Relaxed structures: Sn2Ge3Se2Te3

In Sn2Ge3Se2Te3, a fraction x of the Te atoms was replaced by S. Every composition used one cell of 10 atoms with 3 of these sites, and the atoms and the lattice relaxed.

Sn2Ge3Se2Te3 (Cm), relaxed in PBEsol (our DFT code):
{"group": "Cm", "cell": {"a": 13.278, "b": 5.964, "c": 9.433, "beta": 134.52}, "sites": [["Ge", "2a", 0.209, 0, 0.8284], ["Ge", "2a", 0.3226, 0.5, 0.2206], ["Ge", "2a", 0.4045, 0, 0.6066], ["Se", "2a", 0.0855, 0, 0.3892], ["Se", "2a", 0.2924, 0, 0.1768], ["Sn", "2a", 0.0174, 0, 0.0279], ["Sn", "2a", 0.0971, 0.5, 0.402], ["Te", "2a", 0.1872, 0.5, 0.7934], ["Te", "2a", 0.3973, 0.5, 0.5843], ["Te", "2a", 0.487, 0, 0.9707]]}

Sn2Ge3Se2Te3 (Cm), relaxed in r2SCAN (our DFT code):
{"group": "Cm", "cell": {"a": 13.33, "b": 6.056, "c": 9.52, "beta": 132.3}, "sites": [["Ge", "2a", 0.2155, 0, 0.8427], ["Ge", "2a", 0.3303, 0.5, 0.2283], ["Ge", "2a", 0.4162, 0, 0.6247], ["Se", "2a", 0.0742, 0, 0.3693], ["Se", "2a", 0.2872, 0, 0.1693], ["Sn", "2a", 0.0203, 0, 0.026], ["Sn", "2a", 0.1031, 0.5, 0.4093], ["Te", "2a", 0.1834, 0.5, 0.7879], ["Te", "2a", 0.3908, 0.5, 0.575], ["Te", "2a", 0.4791, 0, 0.9674]]}

Sn2Ge3Se2Te3 (Cm), relaxed in LDA (CP2K):
{"group": "Cm", "cell": {"a": 13.167, "b": 5.932, "c": 9.363, "beta": 134.14}, "sites": [["Ge", "2a", 0.211, 0, 0.8316], ["Ge", "2a", 0.3244, 0.5, 0.2226], ["Ge", "2a", 0.4046, 0, 0.6075], ["Se", "2a", 0.0848, 0, 0.3863], ["Se", "2a", 0.2914, 0, 0.1761], ["Sn", "2a", 0.0189, 0, 0.0292], ["Sn", "2a", 0.0985, 0.5, 0.4042], ["Te", "2a", 0.186, 0.5, 0.7907], ["Te", "2a", 0.3946, 0.5, 0.5812], ["Te", "2a", 0.4857, 0, 0.9705]]}

Sn2Ge3Se2Te2S (Cm), unstable to distortion according to a learned potential, relaxed in PBEsol (our DFT code):
{"group": "Cm", "cell": {"a": 12.977, "b": 5.888, "c": 9.188, "beta": 134.07}, "sites": [["Ge", "2a", 0.1991, 0, 0.8172], ["Ge", "2a", 0.3281, 0.5, 0.2483], ["Ge", "2a", 0.3982, 0, 0.5899], ["S", "2a", 0.3937, 0.5, 0.5786], ["Se", "2a", 0.0866, 0, 0.3902], ["Se", "2a", 0.2977, 0, 0.1866], ["Sn", "2a", 0.0157, 0, 0.0152], ["Sn", "2a", 0.1196, 0.5, 0.4155], ["Te", "2a", 0.1859, 0.5, 0.7991], ["Te", "2a", 0.4754, 0, 0.9593]]}

Sn2Ge3Se2Te2S (Cm), unstable to distortion according to a learned potential, relaxed in r2SCAN (our DFT code):
{"group": "Cm", "cell": {"a": 12.933, "b": 5.991, "c": 9.262, "beta": 130.8}, "sites": [["Ge", "2a", 0.2122, 0, 0.8424], ["Ge", "2a", 0.3333, 0.5, 0.2568], ["Ge", "2a", 0.408, 0, 0.6039], ["S", "2a", 0.3823, 0.5, 0.5579], ["Se", "2a", 0.079, 0, 0.3773], ["Se", "2a", 0.2915, 0, 0.1807], ["Sn", "2a", 0.0203, 0, 0.0286], ["Sn", "2a", 0.123, 0.5, 0.4164], ["Te", "2a", 0.1805, 0.5, 0.7839], ["Te", "2a", 0.4699, 0, 0.9521]]}

Sn2Ge3Se2Te2S (Cm), unstable to distortion according to a learned potential, relaxed in LDA (CP2K):
{"group": "Cm", "cell": {"a": 12.854, "b": 5.852, "c": 9.115, "beta": 133.68}, "sites": [["Ge", "2a", 0.2014, 0, 0.8206], ["Ge", "2a", 0.3291, 0.5, 0.2498], ["Ge", "2a", 0.3982, 0, 0.5909], ["S", "2a", 0.3912, 0.5, 0.5751], ["Se", "2a", 0.0867, 0, 0.3889], ["Se", "2a", 0.2963, 0, 0.1856], ["Sn", "2a", 0.0166, 0, 0.0172], ["Sn", "2a", 0.1201, 0.5, 0.4163], ["Te", "2a", 0.1847, 0.5, 0.7959], ["Te", "2a", 0.4756, 0, 0.9597]]}

Sn2Ge3Se2TeS2 (Cm), unstable to distortion according to a learned potential, relaxed in PBEsol (our DFT code):
{"group": "Cm", "cell": {"a": 12.732, "b": 5.742, "c": 8.936, "beta": 133.13}, "sites": [["Ge", "2a", 0.2202, 0, 0.8218], ["Ge", "2a", 0.3283, 0.5, 0.2485], ["Ge", "2a", 0.4, 0, 0.6122], ["S", "2a", 0.3976, 0.5, 0.5934], ["S", "2a", 0.4657, 0, 0.9496], ["Se", "2a", 0.0841, 0, 0.3935], ["Se", "2a", 0.2994, 0, 0.1941], ["Sn", "2a", 0.0087, 0, 0.9936], ["Sn", "2a", 0.1122, 0.5, 0.3972], ["Te", "2a", 0.1839, 0.5, 0.7962]]}

Sn2Ge3Se2TeS2 (Cm), unstable to distortion according to a learned potential, relaxed in r2SCAN (our DFT code):
{"group": "Cm", "cell": {"a": 12.629, "b": 5.846, "c": 8.971, "beta": 129.4}, "sites": [["Ge", "2a", 0.2287, 0, 0.8421], ["Ge", "2a", 0.333, 0.5, 0.2606], ["Ge", "2a", 0.4081, 0, 0.6288], ["S", "2a", 0.39, 0.5, 0.5775], ["S", "2a", 0.46, 0, 0.9399], ["Se", "2a", 0.0738, 0, 0.3707], ["Se", "2a", 0.2931, 0, 0.1801], ["Sn", "2a", 0.013, 0, 0.0061], ["Sn", "2a", 0.1207, 0.5, 0.4093], ["Te", "2a", 0.1796, 0.5, 0.7849]]}

Sn2Ge3Se2TeS2 (Cm), unstable to distortion according to a learned potential, relaxed in LDA (CP2K):
{"group": "Cm", "cell": {"a": 12.58, "b": 5.706, "c": 8.851, "beta": 132.64}, "sites": [["Ge", "2a", 0.2214, 0, 0.8258], ["Ge", "2a", 0.3287, 0.5, 0.2505], ["Ge", "2a", 0.4002, 0, 0.6149], ["S", "2a", 0.3957, 0.5, 0.5889], ["S", "2a", 0.4656, 0, 0.9487], ["Se", "2a", 0.0833, 0, 0.3885], ["Se", "2a", 0.2979, 0, 0.1906], ["Sn", "2a", 0.0106, 0, 0.9989], ["Sn", "2a", 0.1139, 0.5, 0.4004], ["Te", "2a", 0.1828, 0.5, 0.7928]]}

Sn2Ge3Se2S3 (Cm), unstable to distortion according to a learned potential, relaxed in PBEsol (our DFT code):
{"group": "Cm", "cell": {"a": 12.489, "b": 5.636, "c": 8.826, "beta": 133.9}, "sites": [["Ge", "2a", 0.2094, 0, 0.8134], ["Ge", "2a", 0.3155, 0.5, 0.2298], ["Ge", "2a", 0.4244, 0, 0.6281], ["S", "2a", 0.182, 0.5, 0.7878], ["S", "2a", 0.4034, 0.5, 0.5878], ["S", "2a", 0.4756, 0, 0.9636], ["Se", "2a", 0.0868, 0, 0.394], ["Se", "2a", 0.2936, 0, 0.1895], ["Sn", "2a", 0.1134, 0.5, 0.4136], ["Sn", "2a", 0.4959, 0.5, 0.9925]]}

Sn2Ge3Se2S3 (Cm), unstable to distortion according to a learned potential, relaxed in r2SCAN (our DFT code):
{"group": "Cm", "cell": {"a": 12.349, "b": 5.741, "c": 8.847, "beta": 129.75}, "sites": [["Ge", "2a", 0.2204, 0, 0.8262], ["Ge", "2a", 0.3279, 0.5, 0.2555], ["Ge", "2a", 0.4287, 0, 0.6363], ["S", "2a", 0.1738, 0.5, 0.7734], ["S", "2a", 0.395, 0.5, 0.583], ["S", "2a", 0.4647, 0, 0.9429], ["Se", "2a", 0.0784, 0, 0.3803], ["Se", "2a", 0.2864, 0, 0.1703], ["Sn", "2a", 0.0037, 0, 0.0021], ["Sn", "2a", 0.1211, 0.5, 0.43]]}

Sn2Ge3Se2S3 (Cm), unstable to distortion according to a learned potential, relaxed in LDA (CP2K):
{"group": "Cm", "cell": {"a": 12.369, "b": 5.593, "c": 8.747, "beta": 133.74}, "sites": [["Ge", "2a", 0.2113, 0, 0.8157], ["Ge", "2a", 0.3155, 0.5, 0.229], ["Ge", "2a", 0.4242, 0, 0.6277], ["S", "2a", 0.1811, 0.5, 0.7872], ["S", "2a", 0.4008, 0.5, 0.585], ["S", "2a", 0.4755, 0, 0.9642], ["Se", "2a", 0.0865, 0, 0.3927], ["Se", "2a", 0.2925, 0, 0.1878], ["Sn", "2a", 0.1147, 0.5, 0.4153], ["Sn", "2a", 0.4979, 0.5, 0.9954]]}
